Crystal record: ScInSe3 (Cm)

This crystal was built from ScGaO3 (Cm; itself made from Ga2O3 by substitution) by replacing Ga by In, then replacing O by Se.

Method
We optimised the atoms and lattice with plane-wave PBE in VASP, keeping the symmetry. We then ran r2SCAN+rVV10 (VASP) on the result. For comparison we relaxed it with the machine-learned potential MACE-MPA-0.

Computing times, on virtual CPUs of a shared server
Method | k-points | One run
PBE (VASP) | 7×3×7 | 4.9 min on 2 CPUs
r2SCAN+rVV10 (VASP) | 7×3×7 | 6.7 min on 4 CPUs
MACE-MPA-0 | n/a | under 1 s on 1 CPU
One run is the wall time to compute the 10-atom cell from scratch, at fixed geometry with those k-points, plus any analysis of its bands, orbitals and charges, which differs between methods.

The cell's proportions changed by 27% as it relaxed.

Structure
{"space_group": "Cm (No. 8)", "abc_angstrom": [13.961, 3.963, 9.993], "angles": [90, 107.74, 90], "sites": [["Se", "2a", 0.5277, 0, 0.803], ["Se", "2a", 0.4904, 0, 0.1654], ["Se", "2a", 0.8444, 0, 0.4668], ["Se", "2a", 0.1226, 0, 0.5483], ["Se", "2a", 0.2172, 0, 0.1194], ["Se", "2a", 0.8017, 0, 0.8315], ["Sc", "2a", 0.3367, 0, 0.6585], ["Sc", "2a", 0.1564, 0, 0.8366], ["In", "2a", 0.645, 0, 0.3884], ["In", "2a", 0.8578, 0, 0.182]]}

Stability
At 0 K, MACE-MPA-0 finds no imaginary vibration in a supercell of 80 atoms.

Properties
Band gap (eV): PBE gives 0.56, r2SCAN+rVV10 gives 0.91
Formation energy (eV/atom): PBE gives −1.039, MACE-MPA-0 gives −1.058
Volume per atom (Å³): PBE gives 26.33, MACE-MPA-0 gives 25.84
Bulk modulus (GPa): MACE-MPA-0 gives 28
Harmonic-mean electron mass (m_e): PBE gives 0.159, r2SCAN+rVV10 gives 0.184

In PBE the gap is direct; the valence edge is mainly Se p; the conduction edge is mainly In s and Se p.